Magnetic moments of Gd3Pt8Sn3 (Pnnm)

The starting structure is that of Sr3Au8Sn3 (Pnnm), with Sr replaced by Gd, and Au replaced by Pt.

VASP relaxed the atoms and the lattice in PBE+U, with PBE PAW potentials (Sn_d, Gd, Pt), a 520 eV cutoff, Gaussian smearing of 0.1 eV, U = 6 eV on Gd f and 3×2×6 k-points along the computed cell's own vectors. The spins are collinear and spin–orbit coupling is left out, so no moment has an orbital part. An atom's moment is the part within a sphere round it, so the atoms' moments needn't add up to the cell's. In a test, a search of spin orders like the one below ended with antiparallel spins for three in four known antiferromagnets, and with parallel ones for seven in eight ferromagnets.

Computing times, on virtual CPUs of a shared Intel Xeon server
Method | k-points | Work | Runs | Total CPU time
PBE+U (VASP) | 3×2×6 | 1 cell of 28 atoms, relaxed | 5 | 66 h
A total includes any relaxation, mostly from another method's geometry, and further runs for band edges, spin states, other properties or references, whose cells and meshes can differ.

The PBE+U formation energy is against the pure elements, each relaxed by the same method, and has no fitted corrections. In a test on known compounds, such values lay typically 0.05 eV per atom from measured enthalpies, and over 0.18 in one case of ten. It doesn't show whether the crystal is stable against other compounds.

The crystal is orthorhombic, Pnnm (No. 58), with a = 9.419 Å, b = 13.265 Å, c = 4.538 Å. These and the sites are of the conventional cell, and the computed one has 28 atoms.

Element | Site | Position | Spin moment in PBE+U (μB)
Sn | 4g | 0.6513, 0.1749, 0 | 0.00
Sn | 2b | 0, 0, 1/2 | 0.00
Gd | 4g | 0.0025, 0.8053, 0 | 6.90
Gd | 2c | 0, 1/2, 0 | 6.90
Pt | 4g | 0.1886, 0.0050, 0 | −0.01
Pt | 4g | 0.2761, 0.3768, 0 | −0.01
Pt | 4g | 0.2771, 0.6261, 0 | −0.01
Pt | 4g | 0.3765, 0.1661, 0 | −0.02

Property | Method and value
Net spin moment of the 28-atom cell | PBE+U gives 43.12 μB
Formation energy | PBE+U gives −0.817 eV/atom
Volume | PBE+U gives 20.25 Å³ per atom

In PBE+U the state given has parallel spins, and no gap or one of under 0.1 eV. Its spins started with sizes of 7 μB on Gd. The crystal was first relaxed from a start with parallel spins, and two other patterns of signs were then tried at that geometry. The first state is the one given. The nearest other had antiparallel spins that cancel, and lay within 1 meV per atom of Gd of it, above or below. So small a difference leaves the true order open. The relaxation kept the symmetry of the atoms and their starting spins. Any distortions of under 0.02 Å were then averaged out.